Relaxed structures: CoPt

The amount of Mn in CoPt was varied, by putting it in place of one Pt atom in cells of 32, 16 and 8 atoms. In each cell the atoms and the lattice relaxed.

Mn substituting for Pt in CoPt (P4/mmm), 6.25% Mn, spin-polarized, relaxed in r2SCAN (our DFT code):
{"group": "I4/mmm", "cell": {"a": 7.551, "c": 14.938}, "sites": [["Co", "16n", 0, 0.2467, 0.1257], ["Co", "16n", 0, 0.2483, 0.3757], ["Mn", "2b", 0, 0, 0.5], ["Pt", "2a", 0, 0, 0], ["Pt", "4c", 0, 0.5, 0], ["Pt", "4d", 0, 0.5, 0.25], ["Pt", "4e", 0, 0, 0.2539], ["Pt", "8f", 0.25, 0.25, 0.25], ["Pt", "8h", 0.2486, 0.2486, 0.5]]}

Mn substituting for Pt in CoPt (P4/mmm), 6.25% Mn, spin-polarized, relaxed in PBEsol (our DFT code):
{"group": "I4/mmm", "cell": {"a": 7.504, "c": 14.626}, "sites": [["Co", "16n", 0, 0.2471, 0.3755], ["Co", "16n", 0, 0.2492, 0.1249], ["Mn", "2b", 0, 0, 0.5], ["Pt", "2a", 0, 0, 0], ["Pt", "4c", 0, 0.5, 0], ["Pt", "4d", 0, 0.5, 0.25], ["Pt", "4e", 0, 0, 0.2507], ["Pt", "8f", 0.25, 0.25, 0.25], ["Pt", "8h", 0.2465, 0.2465, 0.5]]}

Mn substituting for Pt in CoPt (P4/mmm), 12.5% Mn, spin-polarized, relaxed in r2SCAN (our DFT code):
{"group": "I4/mmm", "cell": {"a": 7.535, "c": 7.49}, "sites": [["Co", "16n", 0, 0.2474, 0.2525], ["Mn", "2a", 0, 0, 0], ["Pt", "2b", 0, 0, 0.5], ["Pt", "4c", 0, 0.5, 0], ["Pt", "8h", 0.2456, 0.2456, 0]]}

Mn substituting for Pt in CoPt (P4/mmm), 12.5% Mn, spin-polarized, relaxed in PBEsol (our DFT code):
{"group": "I4/mmm", "cell": {"a": 7.467, "c": 7.334}, "sites": [["Co", "16n", 0, 0.2464, 0.2507], ["Mn", "2a", 0, 0, 0], ["Pt", "2b", 0, 0, 0.5], ["Pt", "4c", 0, 0.5, 0], ["Pt", "8h", 0.2456, 0.2456, 0]]}

Mn substituting for Pt in CoPt (P4/mmm), 25% Mn, spin-polarized, relaxed in r2SCAN (our DFT code):
{"group": "I4/mmm", "cell": {"a": 5.403, "c": 7.314}, "sites": [["Co", "8f", 0.25, 0.25, 0.25], ["Mn", "2a", 0, 0, 0], ["Pt", "2b", 0, 0, 0.5], ["Pt", "4c", 0, 0.5, 0]]}

Mn substituting for Pt in CoPt (P4/mmm), 25% Mn, spin-polarized, relaxed in PBEsol (our DFT code):
{"group": "I4/mmm", "cell": {"a": 5.248, "c": 7.334}, "sites": [["Co", "8f", 0.25, 0.25, 0.25], ["Mn", "2a", 0, 0, 0], ["Pt", "2b", 0, 0, 0.5], ["Pt", "4c", 0, 0.5, 0]]}

Mn substituting for Pt in CoPt (P4/mmm), 25% Mn, spin-polarized, relaxed in LDA (VASP) (doubtful):
{"group": "I4/mmm", "cell": {"a": 5.202, "c": 7.103}, "sites": [["Co", "8f", 0.25, 0.25, 0.25], ["Mn", "2a", 0, 0, 0], ["Pt", "2b", 0, 0, 0.5], ["Pt", "4c", 0, 0.5, 0]]}

Mn substituting for Pt in CoPt (P4/mmm), 25% Mn, spin-polarized, relaxed in HISS (our DFT code):
{"group": "I4/mmm", "cell": {"a": 5.464, "c": 7.443}, "sites": [["Co", "8f", 0.25, 0.25, 0.25], ["Mn", "2a", 0, 0, 0], ["Pt", "2b", 0, 0, 0.5], ["Pt", "4c", 0, 0.5, 0]]}

Mn substituting for Pt in CoPt (P4/mmm), 25% Mn, spin-polarized, relaxed in HSE06 (our DFT code):
{"group": "I4/mmm", "cell": {"a": 5.45, "c": 7.432}, "sites": [["Co", "8f", 0.25, 0.25, 0.25], ["Mn", "2a", 0, 0, 0], ["Pt", "2b", 0, 0, 0.5], ["Pt", "4c", 0, 0.5, 0]]}
